Relaxed structures: LaY3N4

One point defect at a time was put into LaY3N4: N vacancy (next to 1 La and 5 Y); La vacancy; Y interstitial. The perfect cell has 32 atoms. Its lattice was held, and the atoms relaxed.

A neutral N vacancy (next to 1 La and 5 Y) in LaY3N4 (Cmmm), 32-atom cell, spin-polarized, relaxed in PBEsol (Quantum ESPRESSO):
{"group": "Imm2", "cell": {"a": 7.029, "b": 14.012, "c": 9.922}, "sites": [["La", "2a", 0, 0, 0.0049], ["La", "2b", 0, 0.5, 0.0025], ["La", "4d", 0, 0.2495, 0.9979], ["N", "2a", 0, 0, 0.2522], ["N", "2b", 0, 0.5, 0.2565], ["N", "2b", 0, 0.5, 0.7445], ["N", "4d", 0, 0.2502, 0.745], ["N", "4d", 0, 0.2536, 0.2555], ["N", "8e", 0.2362, 0.1242, 0.5013], ["N", "8e", 0.2407, 0.3754, 0.4988], ["Y", "2a", 0, 0, 0.4889], ["Y", "2b", 0, 0.5, 0.4988], ["Y", "4d", 0, 0.2471, 0.5028], ["Y", "8e", 0.2379, 0.3684, 0.2523], ["Y", "8e", 0.2459, 0.3759, 0.7485]]}

A neutral La vacancy in LaY3N4 (Cmmm), 32-atom cell, spin-polarized, relaxed in PBEsol (Quantum ESPRESSO):
{"group": "Immm", "cell": {"a": 7.029, "b": 9.922, "c": 14.012}, "sites": [["La", "2a", 0, 0, 0], ["La", "4i", 0, 0, 0.2576], ["N", "4g", 0, 0.2583, 0], ["N", "4h", 0, 0.2674, 0.5], ["N", "8l", 0, 0.2518, 0.2553], ["N", "8m", 0.2199, 0.5, 0.1334], ["N", "8m", 0.2442, 0.5, 0.3762], ["Y", "2b", 0, 0.5, 0.5], ["Y", "2d", 0, 0.5, 0], ["Y", "4j", 0, 0.5, 0.2533], ["Y", "16o", 0.246, 0.2437, 0.3777]]}

A neutral Y interstitial in LaY3N4 (Cmmm), 32-atom cell, relaxed in PBEsol (Quantum ESPRESSO):
{"group": "Imm2", "cell": {"a": 7.029, "b": 14.012, "c": 9.922}, "sites": [["La", "4d", 0, 0.1245, 0.0041], ["La", "4d", 0, 0.3754, 0.0047], ["N", "4c", 0.2312, 0.5, 0.513], ["N", "4c", 0.2421, 0, 0.4917], ["N", "4d", 0, 0.1284, 0.7471], ["N", "4d", 0, 0.1307, 0.2509], ["N", "4d", 0, 0.3738, 0.7529], ["N", "4d", 0, 0.3781, 0.2678], ["N", "8e", 0.2414, 0.2527, 0.5003], ["Y", "2a", 0, 0, 0.6221], ["Y", "4c", 0.2136, 0.5, 0.2896], ["Y", "4c", 0.2492, 0.5, 0.7545], ["Y", "4d", 0, 0.151, 0.4724], ["Y", "4d", 0, 0.3756, 0.5168], ["Y", "8e", 0.2444, 0.2457, 0.7478]]}
